Monoclinic CoPd5Ge2Si from first principles

CoPd5Ge2Si was built from PtPd5Ge2Si (Pm; itself made from Pd2Ge by substitution) by replacing Pt by Co.

We optimised the atoms and lattice with plane-wave PBE in VASP, keeping the symmetry. For comparison we relaxed it with the machine-learned potential MACE-MPA-0.

Computing times, on virtual CPUs of a shared server
Method | k-points | One run
PBE (VASP) | 6×10×6 | 3.9 min on 12 CPUs
MACE-MPA-0 | n/a | under 1 s on 1 CPU
One run is the wall time to compute the 9-atom cell from scratch, at fixed geometry with those k-points, plus any analysis of its bands, orbitals and charges, which differs between methods.

A machine-learned potential finds that this structure, once disturbed, distorts and gains at least 86 meV per atom. The density of states is a broadened average over interpolated bands, and can be 20% or more from the value at the Fermi level itself. The spins were started parallel, and another order may lie lower.

Formation energy (eV/atom): PBE gives −0.431, MACE-MPA-0 gives −0.449
Spin moment per atom (μB): PBE gives 0.12
Volume per atom (Å³): PBE gives 14.83, MACE-MPA-0 gives 14.81
Density of states at E_F (states/eV per atom): PBE gives 0.53

It has no band gap in PBE, and the states at the Fermi level are mainly Co d and Pd d.

At 0 K, MACE-MPA-0 finds a vibration that is very soft or unstable.

The crystal is monoclinic (Pm). Its primitive cell in JSON:
{"lattice_angstrom": [[3.3419, 0.0, 5.7756], [0.0, -3.4596, 0.0], [3.3097, 0.0, -5.8215]], "species": ["Si", "Ge", "Ge", "Pd", "Pd", "Pd", "Pd", "Pd", "Co"], "fractional": [[0.6613, 0.0, 0.3264], [0.3296, 0.0, 0.6635], [0.0031, 0.5, 0.9974], [0.972, 0.5, 0.3794], [0.6171, 0.5, 0.5858], [0.2668, 0.0, 0.2665], [0.0076, 0.0, 0.733], [0.717, 0.0, 0.991], [0.4254, 0.5, 0.057]]}